Relaxed structures: Ba2HgB2O6

In Ba2HgB2O6, every Ba atom was replaced by Ca, Sr or Pb. Each began in the structure of Ba2HgB2O6, and the atoms and the lattice relaxed within its symmetry.

Ba2HgB2O6 (R-3m), unstable to distortion according to a learned potential, relaxed in r2SCAN (VASP):
{"group": "R-3m", "cell": {"a": 5.479, "c": 17.904}, "sites": [["B", "6c", 0, 0, 0.4194], ["Ba", "6c", 0, 0, 0.2179], ["Hg", "3a", 0, 0, 0], ["O", "18h", 0.041, 0.5205, 0.2454]]}

Ca2HgB2O6 (R-3m), unstable to distortion according to a learned potential, relaxed in PBE (Quantum ESPRESSO):
{"group": "R-3m", "cell": {"a": 5.145, "c": 18.358}, "sites": [["B", "6c", 0, 0, 0.4277], ["Ca", "6c", 0, 0, 0.2016], ["Hg", "3a", 0, 0, 0], ["O", "18h", 0.0228, 0.5114, 0.2364]]}

Sr2HgB2O6 (R-3m), relaxed in PBE (Quantum ESPRESSO):
{"group": "R-3m", "cell": {"a": 5.294, "c": 18.426}, "sites": [["B", "6c", 0, 0, 0.4243], ["Hg", "3a", 0, 0, 0], ["O", "18h", 0.0302, 0.5151, 0.24], ["Sr", "6c", 0, 0, 0.2096]]}

Pb2HgB2O6 (R-3m), unstable to distortion according to a learned potential, relaxed in PBE (Quantum ESPRESSO):
{"group": "R-3m", "cell": {"a": 5.351, "c": 18.501}, "sites": [["B", "6c", 0, 0, 0.4228], ["Hg", "3a", 0, 0, 0], ["O", "18h", 0.0331, 0.5165, 0.2418], ["Pb", "6c", 0, 0, 0.2073]]}

Sr2HgB2O6 (R-3m), held on the lattice of Ba2HgB2O6, relaxed in r2SCAN (VASP):
{"group": "R-3m", "cell": {"a": 5.479, "c": 17.907}, "sites": [["B", "6c", 0, 0, 0.4231], ["Hg", "3a", 0, 0, 0], ["O", "18h", 0.039, 0.5195, 0.2414], ["Sr", "6c", 0, 0, 0.2094]]}

Sr2HgB2O6 (R-3m), held on the lattice of Ba2HgB2O6, relaxed in PBE (Quantum ESPRESSO):
{"group": "R-3m", "cell": {"a": 5.51, "c": 18.42}, "sites": [["B", "6c", 0, 0, 0.4237], ["Hg", "3a", 0, 0, 0], ["O", "18h", 0.0391, 0.5195, 0.2407], ["Sr", "6c", 0, 0, 0.208]]}
